Relaxed structures: Hf2WCr3

One point defect at a time was put into Hf2WCr3: Cr vacancy; Cr-on-Hf antisite. The perfect cell has 24 atoms. Its lattice was held, and the atoms relaxed.

Hf2WCr3 (R-3m), relaxed in PBEsol:
{"group": "R-3m", "cell": {"a": 5.034, "c": 12.499}, "sites": [["Cr", "9d", 0, 0.5, 0.5], ["Hf", "6c", 0, 0, 0.3762], ["W", "3a", 0, 0, 0]]}

Hf2WCr3 (R-3m), relaxed in r2SCAN+rVV10:
{"group": "R-3m", "cell": {"a": 5.052, "c": 12.551}, "sites": [["Cr", "9d", 0, 0.5, 0.5], ["Hf", "6c", 0, 0, 0.3762], ["W", "3a", 0, 0, 0]]}

A neutral Cr vacancy in Hf2WCr3 (R-3m), 24-atom cell, relaxed in r2SCAN:
{"group": "C2/m", "cell": {"a": 10.227, "b": 10.133, "c": 7.199, "beta": 90.75}, "sites": [["Cr", "2a", 0, 0, 0], ["Cr", "4f", 0.25, 0.25, 0.5], ["Cr", "8j", 0.1263, 0.1228, 0.2467], ["Cr", "8j", 0.1272, 0.3766, 0.2527], ["Hf", "4i", 0.1263, 0, 0.625], ["Hf", "4i", 0.1281, 0.5, 0.6181], ["Hf", "8j", 0.1251, 0.244, 0.8749], ["W", "4h", 0, 0.25, 0.5], ["W", "4i", 0.2382, 0.5, 0.0032]]}

A neutral Cr vacancy in Hf2WCr3 (R-3m), 24-atom cell, relaxed in PBEsol:
{"group": "C2/m", "cell": {"a": 10.159, "b": 10.067, "c": 7.151, "beta": 90.74}, "sites": [["Cr", "2a", 0, 0, 0], ["Cr", "4f", 0.25, 0.25, 0.5], ["Cr", "8j", 0.1261, 0.377, 0.2513], ["Cr", "8j", 0.1264, 0.1232, 0.247], ["Hf", "4i", 0.1264, 0, 0.6253], ["Hf", "4i", 0.1283, 0.5, 0.618], ["Hf", "8j", 0.125, 0.2443, 0.8749], ["W", "4h", 0, 0.25, 0.5], ["W", "4i", 0.2382, 0.5, 0.0015]]}

A neutral Cr vacancy in Hf2WCr3 (R-3m), 24-atom cell, relaxed in r2SCAN+rVV10:
{"group": "C2/m", "cell": {"a": 10.2, "b": 10.104, "c": 7.179, "beta": 90.77}, "sites": [["Cr", "2a", 0, 0, 0], ["Cr", "4f", 0.25, 0.25, 0.5], ["Cr", "8j", 0.1263, 0.1229, 0.2467], ["Cr", "8j", 0.1266, 0.3767, 0.2522], ["Hf", "4i", 0.1264, 0, 0.6251], ["Hf", "4i", 0.1281, 0.5, 0.618], ["Hf", "8j", 0.1251, 0.244, 0.875], ["W", "4h", 0, 0.25, 0.5], ["W", "4i", 0.2377, 0.5, 0.0027]]}

A neutral Cr-on-Hf antisite in Hf2WCr3 (R-3m), 24-atom cell, spin-polarized, relaxed in r2SCAN (doubtful):
{"group": "R3m", "cell": {"a": 10.133, "c": 12.583}, "sites": [["Cr", "3a", 0, 0, 0.6237], ["Cr", "9b", 0.084, 0.1681, 0.1671], ["Cr", "9b", 0.1657, 0.0829, 0.8333], ["Cr", "18c", 0.0013, 0.2508, 0.4997], ["Hf", "3a", 0, 0, 0.3794], ["Hf", "9b", 0.0029, 0.5015, 0.3753], ["Hf", "9b", 0.167, 0.3339, 0.9573], ["W", "3a", 0, 0, 0.0002], ["W", "9b", 0.1679, 0.3358, 0.3331]]}

A neutral Cr-on-Hf antisite in Hf2WCr3 (R-3m), 24-atom cell, spin-polarized, relaxed in PBEsol:
{"group": "R3m", "cell": {"a": 10.067, "c": 12.499}, "sites": [["Cr", "3a", 0, 0, 0.6244], ["Cr", "9b", 0.0843, 0.1686, 0.1673], ["Cr", "9b", 0.1656, 0.0828, 0.8326], ["Cr", "18c", 0.0016, 0.249, 0.5], ["Hf", "3a", 0, 0, 0.38], ["Hf", "9b", 0.0035, 0.5017, 0.3753], ["Hf", "9b", 0.167, 0.3339, 0.9571], ["W", "3a", 0, 0, 0.0001], ["W", "9b", 0.1689, 0.3377, 0.3328]]}

A neutral Cr-on-Hf antisite in Hf2WCr3 (R-3m), 24-atom cell, spin-polarized, relaxed in r2SCAN+rVV10 (doubtful):
{"group": "R3m", "cell": {"a": 10.104, "c": 12.551}, "sites": [["Cr", "3a", 0, 0, 0.624], ["Cr", "9b", 0.084, 0.1681, 0.1671], ["Cr", "9b", 0.1659, 0.0829, 0.8332], ["Cr", "18c", 0.0012, 0.2504, 0.4997], ["Hf", "3a", 0, 0, 0.3795], ["Hf", "9b", 0.0029, 0.5015, 0.3754], ["Hf", "9b", 0.167, 0.3339, 0.9572], ["W", "3a", 0, 0, 0.0002], ["W", "9b", 0.168, 0.336, 0.3331]]}
